Relaxed structures: YScPd2

In YScPd2, a fraction x of the Y atoms was replaced by Lu. Every composition used one cell of 12 atoms with 3 of these sites, and the atoms and the lattice relaxed.

YScPd2 (Immm), relaxed in PBEsol (our DFT code):
{"group": "Immm", "cell": {"a": 4.768, "b": 4.774, "c": 6.727}, "sites": [["Pd", "4j", 0, 0.5, 0.2498], ["Sc", "2c", 0, 0, 0.5], ["Y", "2a", 0, 0, 0]]}

YScPd2 (Immm), relaxed in r2SCAN (our DFT code):
{"group": "Immm", "cell": {"a": 4.812, "b": 4.818, "c": 6.792}, "sites": [["Pd", "4j", 0, 0.5, 0.2498], ["Sc", "2c", 0, 0, 0.5], ["Y", "2a", 0, 0, 0]]}

YScPd2 (Immm), relaxed in HSE06 (our DFT code):
{"group": "Immm", "cell": {"a": 4.822, "b": 4.829, "c": 6.806}, "sites": [["Pd", "4j", 0, 0.5, 0.2497], ["Sc", "2c", 0, 0, 0.5], ["Y", "2a", 0, 0, 0]]}

YScPd2 (Immm), relaxed in HSE12s (our DFT code):
{"group": "Immm", "cell": {"a": 4.827, "b": 4.833, "c": 6.807}, "sites": [["Pd", "4j", 0, 0.5, 0.2497], ["Sc", "2c", 0, 0, 0.5], ["Y", "2a", 0, 0, 0]]}

YScPd2 (Immm), relaxed in vdW-DF2 (SIESTA):
{"group": "Immm", "cell": {"a": 4.944, "b": 4.949, "c": 6.955}, "sites": [["Pd", "4j", 0, 0.5, 0.2498], ["Sc", "2c", 0, 0, 0.5], ["Y", "2a", 0, 0, 0]]}

Y2LuSc3Pd6 (Immm), relaxed in r2SCAN (our DFT code):
{"group": "Immm", "cell": {"a": 4.791, "b": 6.764, "c": 14.396}, "sites": [["Lu", "2a", 0, 0, 0], ["Pd", "4h", 0, 0.2559, 0.5], ["Pd", "8l", 0, 0.2462, 0.1632], ["Sc", "2d", 0, 0.5, 0], ["Sc", "4j", 0, 0.5, 0.3348], ["Y", "4i", 0, 0, 0.3328]]}

Y2LuSc3Pd6 (Immm), relaxed in HSE06 (our DFT code):
{"group": "Immm", "cell": {"a": 4.809, "b": 6.784, "c": 14.43}, "sites": [["Lu", "2a", 0, 0, 0], ["Pd", "4h", 0, 0.2544, 0.5], ["Pd", "8l", 0, 0.2475, 0.1644], ["Sc", "2d", 0, 0.5, 0], ["Sc", "4j", 0, 0.5, 0.3345], ["Y", "4i", 0, 0, 0.333]]}

Y2LuSc3Pd6 (Immm), relaxed in HSE12s (our DFT code):
{"group": "Immm", "cell": {"a": 4.814, "b": 6.786, "c": 14.447}, "sites": [["Lu", "2a", 0, 0, 0], ["Pd", "4h", 0, 0.2543, 0.5], ["Pd", "8l", 0, 0.2475, 0.1644], ["Sc", "2d", 0, 0.5, 0], ["Sc", "4j", 0, 0.5, 0.3345], ["Y", "4i", 0, 0, 0.333]]}

Y2LuSc3Pd6 (Immm), relaxed in vdW-DF2 (SIESTA):
{"group": "Immm", "cell": {"a": 4.929, "b": 6.929, "c": 14.802}, "sites": [["Lu", "2a", 0, 0, 0], ["Pd", "4h", 0, 0.2532, 0.5], ["Pd", "8l", 0, 0.2478, 0.1644], ["Sc", "2d", 0, 0.5, 0], ["Sc", "4j", 0, 0.5, 0.3352], ["Y", "4i", 0, 0, 0.3325]]}

YLu2Sc3Pd6 (Immm), relaxed in HSE06 (our DFT code):
{"group": "Immm", "cell": {"a": 4.793, "b": 6.763, "c": 14.377}, "sites": [["Lu", "4j", 0, 0.5, 0.1666], ["Pd", "4g", 0, 0.2547, 0], ["Pd", "8l", 0, 0.2477, 0.3315], ["Sc", "2c", 0, 0, 0.5], ["Sc", "4i", 0, 0, 0.1676], ["Y", "2b", 0, 0.5, 0.5]]}

YLu2Sc3Pd6 (Immm), relaxed in HSE12s (our DFT code):
{"group": "Immm", "cell": {"a": 4.799, "b": 6.765, "c": 14.396}, "sites": [["Lu", "4j", 0, 0.5, 0.1666], ["Pd", "4g", 0, 0.2546, 0], ["Pd", "8l", 0, 0.2478, 0.3315], ["Sc", "2c", 0, 0, 0.5], ["Sc", "4i", 0, 0, 0.1675], ["Y", "2b", 0, 0.5, 0.5]]}

LuScPd2 (Immm), relaxed in PBEsol (our DFT code):
{"group": "Immm", "cell": {"a": 4.712, "b": 4.716, "c": 6.651}, "sites": [["Lu", "2a", 0, 0, 0], ["Pd", "4j", 0, 0.5, 0.2499], ["Sc", "2c", 0, 0, 0.5]]}

LuScPd2 (Immm), relaxed in r2SCAN (our DFT code):
{"group": "Immm", "cell": {"a": 4.75, "b": 4.753, "c": 6.708}, "sites": [["Lu", "2a", 0, 0, 0], ["Pd", "4j", 0, 0.5, 0.2499], ["Sc", "2c", 0, 0, 0.5]]}

LuScPd2 (Immm), relaxed in HSE06 (our DFT code):
{"group": "Immm", "cell": {"a": 4.774, "b": 4.778, "c": 6.741}, "sites": [["Lu", "2a", 0, 0, 0], ["Pd", "4j", 0, 0.5, 0.2498], ["Sc", "2c", 0, 0, 0.5]]}

LuScPd2 (Immm), relaxed in HSE12s (our DFT code):
{"group": "Immm", "cell": {"a": 4.78, "b": 4.785, "c": 6.745}, "sites": [["Lu", "2a", 0, 0, 0], ["Pd", "4j", 0, 0.5, 0.2498], ["Sc", "2c", 0, 0, 0.5]]}
